IrTeBr (R3m)

IrTeBr was built from CoTeBr (R3m) by replacing Co by Rh, then replacing Rh by Ir.

Method
The geometry is from rVV10 (our DFT code, 420 eV cutoff) under symmetry constraints. Single-point runs followed with the hybrid HSE06 (our DFT code) and the hybrid RS-DDH+SOC (our DFT code). Values from r2SCAN+rVV10 (VASP) follow a separate relaxation.

Computing times, on virtual CPUs of a shared AMD EPYC server
Method | k-points | One run
rVV10 (our DFT code) | 11×11×11 | 44 s on 1 CPU
MGGAC (VASP) | 11×11×11 | not given
r2SCAN+rVV10 (VASP) | 11×11×11 | not given
RS-DDH+SOC (our DFT code) | 6×6×6 | 2.5 min on 4 CPUs
HSE06 (our DFT code) | 10×10×10 | 49 s on 8 CPUs
HSE06 (VASP) | 10×10×10 | not given
RPA@r2SCAN (VASP) | n/a | not given
One run is the wall time to compute the 3-atom cell from scratch, at fixed geometry with those k-points, plus any analysis of its bands, orbitals and charges, which differs between methods. HSE06 (VASP) takes its exact exchange from every second k-point along each axis. One run of RS-DDH+SOC (our DFT code) leaves out the run for its permittivity. The RPA's time for a cell covers about twenty starts of its program, on the primitive cell and several k-meshes, which count as one run.

The formation energy's elemental references include the Br2 molecule. RS-DDH is a range-separated dielectric-dependent hybrid on PBE, with a quarter of exact exchange within the Thomas-Fermi range and a share 1/ε∞ beyond it. By the cell's electronic permittivity in r2SCAN, 1/ε∞ is 10.7%. The geometry comes from the rVV10 functional, which tends to make lattice constants too large, by up to about 3%.

Structure
data_IrTeBr
_symmetry_space_group_name_H-M 'R3m'
_symmetry_Int_Tables_number 160
_cell_length_a 3.865
_cell_length_b 3.865
_cell_length_c 18.493
_cell_angle_alpha 90
_cell_angle_beta 90
_cell_angle_gamma 120
loop_
_atom_site_label
_atom_site_fract_x
_atom_site_fract_y
_atom_site_fract_z
Ir1 0 0 0.9973
Br1 0 0 0.7498
Te1 0 0 0.2564

Properties
Property | rVV10 | HSE06 | RS-DDH+SOC | r2SCAN+rVV10
Band gap (eV) | 1.01 | 1.79 | 1.48 | 1.35
Formation energy (eV/atom) | −0.327 | n/a | n/a | −0.420
Volume per atom (Å³) | 26.59 | n/a | n/a | 25.86
Harmonic-mean electron mass (m_e) | 0.638 | 0.573 | n/a | n/a
Harmonic-mean hole mass (m_e) | 1.09 | 0.72 | n/a | n/a

In rVV10 the gap is indirect; the valence edge is mainly Ir d and Br p.

Stability
The RPA's numerical error is about 5 meV per atom in a crystal with a clear gap and 15 in one without, or at times three times that, so it doesn't resolve smaller differences. In RPA@r2SCAN (VASP), at the rVV10 geometry and so with some strain energy, this crystal's formation energy from the elements is −0.320 eV/atom.